Trigonal SrGeTeS6 from first principles

This crystal was derived from SrGeTeO6 (P312) by replacing O by S.

Method
The geometry is from r2SCAN (VASP, 520 eV cutoff) under symmetry constraints. Single-point runs followed with the hybrid HSE06@PBE (GPAW) and LDA (GPAW). Values from PBE (VASP) follow a separate relaxation.

Computing times, on virtual CPUs of a shared server
Method | k-points | One run
r2SCAN (VASP) | 6×6×5 | not given
r2SCAN (GPAW) | 6×6×5 | 21 min on 8 CPUs
PBE (VASP) | 6×6×5 | not given
LDA (GPAW) | 6×6×5 | 4.8 min on 2 CPUs
HSE06@PBE (GPAW) | 3×3×3 | 1.9 min on 4 CPUs
One run is the wall time to compute the 9-atom cell from scratch, at fixed geometry with those k-points, plus any analysis of its bands, orbitals and charges, which differs between methods.

Spin-orbit coupling is left out of the properties listed below, though the crystal holds Te. The formation energy's elemental references include the S8 molecule.

Properties
Property | Method and value
Band gap (eV) | r2SCAN gives 0.42, HSE06@PBE gives 0.93, PBE gives 0.07, LDA gives 0.04
Formation energy (eV/atom) | r2SCAN gives −0.466, PBE gives −0.341
Volume per atom (Å³) | r2SCAN gives 24.95, PBE gives 25.54
Harmonic-mean electron mass (m_e) | r2SCAN gives 0.289
Harmonic-mean hole mass (m_e) | r2SCAN gives 1.79

In r2SCAN the gap is indirect; the valence edge is mainly S p; the conduction edge is mainly S p and Te s.

Structure
Trigonal, P312 (No. 149), with a = 6.274 Å, c = 6.588 Å
S 6l (0.3206, 0.0386, 0.282)
Ge 1b (0, 0, 1/2)
Sr 1c (1/3, 2/3, 0)
Te 1f (2/3, 1/3, 1/2)

Sr has 6 S at 3.02 Å; Ge has 6 S at 2.38 Å; Te has 6 S at 2.49 Å.